Relaxed structures: Ni4GeSi3

In Ni4GeSi3, every Ni atom was replaced by Ti, Ru, Ir or Pt. Each began in the structure of Ni4GeSi3, and the atoms and the lattice relaxed within its symmetry.

Ir4GeSi3 (R3), relaxed in LDA (GPAW):
{"group": "R3", "cell": {"a": 6.676, "c": 8.253}, "sites": [["Ge", "3a", 0, 0, 0.8399], ["Ir", "3a", 0, 0, 0.1713], ["Ir", "9b", 0.053, 0.777, 0.6089], ["Si", "9b", 0.1082, 0.3934, 0.0541]]}

Pt4GeSi3 (R3m), unstable to distortion according to a learned potential, relaxed in LDA (GPAW):
{"group": "R3m", "cell": {"a": 6.916, "c": 8.556}, "sites": [["Ge", "3a", 0, 0, 0.7949], ["Pt", "3a", 0, 0, 0.2853], ["Pt", "9b", 0.0509, 0.5254, 0.2376], ["Si", "9b", 0.0577, 0.5289, 0.7357]]}

Ru4GeSi3 (R3), held on the lattice of Ni4GeSi3, relaxed in LDA (GPAW):
{"group": "R3", "cell": {"a": 6.311, "c": 7.833}, "sites": [["Ge", "3a", 0, 0, 0.8431], ["Ru", "3a", 0, 0, 0.1425], ["Ru", "9b", 0.0185, 0.7592, 0.6185], ["Si", "9b", 0.1084, 0.397, 0.0529]]}
